Relaxed structures: WMo2Co

In WMo2Co, every Mo atom was replaced by Cu, Nb, Ru or Ta. Each began in the structure of WMo2Co, and the atoms and the lattice relaxed within its symmetry.

WMo2Co (R-3m), spin-polarized, unstable to distortion according to a learned potential, relaxed in PBEsol (Quantum ESPRESSO):
{"group": "R-3m", "cell": {"a": 2.702, "c": 27.301}, "sites": [["Co", "3a", 0, 0, 0], ["Mo", "6c", 0, 0, 0.2571], ["W", "3b", 0, 0, 0.5]]}

WCu2Co (R-3m), spin-polarized, relaxed in PBEsol (Quantum ESPRESSO):
{"group": "R-3m", "cell": {"a": 2.614, "c": 25.482}, "sites": [["Co", "3a", 0, 0, 0], ["Cu", "6c", 0, 0, 0.2549], ["W", "3b", 0, 0, 0.5]]}

WNb2Co (R-3m), spin-polarized, unstable to distortion according to a learned potential, relaxed in PBEsol (Quantum ESPRESSO):
{"group": "R-3m", "cell": {"a": 2.777, "c": 27.68}, "sites": [["Co", "3a", 0, 0, 0], ["Nb", "6c", 0, 0, 0.2577], ["W", "3b", 0, 0, 0.5]]}

WRu2Co (R-3m), spin-polarized, relaxed in PBEsol (Quantum ESPRESSO):
{"group": "R-3m", "cell": {"a": 2.69, "c": 25.751}, "sites": [["Co", "3a", 0, 0, 0], ["Ru", "6c", 0, 0, 0.2537], ["W", "3b", 0, 0, 0.5]]}

WTa2Co (R-3m), unstable to distortion according to a learned potential, relaxed in PBEsol (Quantum ESPRESSO):
{"group": "R-3m", "cell": {"a": 2.842, "c": 26.697}, "sites": [["Co", "3a", 0, 0, 0], ["Ta", "6c", 0, 0, 0.2579], ["W", "3b", 0, 0, 0.5]]}

WRu2Co (R-3m), held on the lattice of WMo2Co, spin-polarized, relaxed in r2SCAN (VASP):
{"group": "R-3m", "cell": {"a": 2.721, "c": 27.975}, "sites": [["Co", "3a", 0, 0, 0], ["Ru", "6c", 0, 0, 0.2504], ["W", "3b", 0, 0, 0.5]]}

WRu2Co (R-3m), held on the lattice of WMo2Co, spin-polarized, relaxed in PBEsol (Quantum ESPRESSO):
{"group": "R-3m", "cell": {"a": 2.702, "c": 27.302}, "sites": [["Co", "3a", 0, 0, 0], ["Ru", "6c", 0, 0, 0.252], ["W", "3b", 0, 0, 0.5]]}
